Relaxed structures: SiO2

Films of SiO2 with (001) faces were cut to different thicknesses. Each has the bulk's composition, and bare surfaces. The in-plane lattice was held at the bulk's, and all atoms relaxed.

The (001) surface of SiO2 (P43212), 5.3 Å film, relaxed in PBEsol (VASP):
9
Lattice="5.0468 0 0 0 5.0468 0 0 0 17.557" pbc="T T F"
O 1.612 1.52 7.007
Si 3.041 1.679 7.527
O 3.833 3.085 7.573
O 3.998 0.583 8.188
Si 4.138 4.138 8.778
O 0.583 3.998 9.369
Si 1.679 3.041 10.03
O 3.085 3.833 9.984
O 1.52 1.612 10.55

The (001) surface of SiO2 (P43212), 7.0 Å film, relaxed in PBEsol (VASP):
12
Lattice="5.0468 0 0 0 5.0468 0 0 0 19.3171" pbc="T T F"
O 1.892 1.113 6.604
Si 3.167 1.487 7.351
O 3.753 2.971 7.581
O 4.092 0.489 8.227
Si 4.152 4.003 8.769
O 0.609 3.734 9.296
O 3.133 3.836 10.022
Si 1.629 3.567 10.548
O 1.568 2.034 11.091
O 1.229 4.599 11.737
Si 0.643 1.037 11.966
O 4.415 1.411 12.713

The (001) surface of SiO2 (P43212), 8.8 Å film, relaxed in PBEsol (VASP):
15
Lattice="5.0468 0 0 0 5.0468 0 0 0 21.0773" pbc="T T F"
O 1.782 1.146 6.584
Si 3.063 1.471 7.343
O 3.717 2.93 7.56
O 3.925 0.447 8.248
Si 4.066 3.961 8.766
O 0.534 3.773 9.296
O 3.062 3.691 10.017
Si 1.536 3.51 10.539
O 1.356 1.985 11.06
O 1.273 4.512 11.781
Si 1.086 0.98 12.312
O 4.6 1.122 12.829
O 2.117 1.33 13.517
Si 3.576 1.984 13.735
O 3.901 3.265 14.493
